Cubic CdMgAuSn from first principles

This crystal was derived from LiMgPdSn (F-43m) by replacing Pd by Au, then replacing Li by Cd.

We optimised the atoms and lattice with plane-wave PBEsol in Quantum ESPRESSO, keeping the symmetry. For comparison we relaxed it with the machine-learned potential PET-MAD-S 1.6 and revPBE (VASP).

Computing times, on virtual CPUs of a shared server
Method | k-points | One run
PBEsol (Quantum ESPRESSO) | 11×11×11 | 2.4 min on 2 CPUs
revPBE (VASP) | 11×11×11 | not given
SCAN (VASP) | 11×11×11 | not given
PET-MAD-S 1.6 | n/a | under 1 s on 1 CPU
One run is the wall time to compute the 4-atom cell from scratch, at fixed geometry with those k-points, plus any analysis of its bands, orbitals and charges, which differs between methods.

A machine-learned potential finds that this structure, once disturbed, distorts and gains at least 83 meV per atom. The density of states is a broadened average over interpolated bands, and can be 20% or more from the value at the Fermi level itself. The Fermi velocity is from interpolated bands, which at times puts it 10 to 20% too low.

The crystal is cubic (F-43m). Its primitive cell in POSCAR format:
CdMgAuSn
1.0
0 3.4531 3.4531
3.4531 0 3.4531
3.4531 3.4531 0
Cd Mg Au Sn
1 1 1 1
Direct
0.75 0.75 0.75
0.5 0.5 0.5
0.25 0.25 0.25
0 0 0

Method | Formation energy (eV/atom) | Volume per atom (Å³) | Density of states at E_F (states/eV per atom) | Mean Fermi velocity (10⁵ m/s)
PBEsol | −0.113 | 20.59 | 0.47 | 10.2
PET-MAD-S 1.6 | −0.043 | 21.25 | n/a | n/a
revPBE | −0.099 | 22.54 | 0.49 | 10.3

It has no band gap in PBEsol.

At 0 K, PET-MAD-S 1.6 finds it unstable against strain.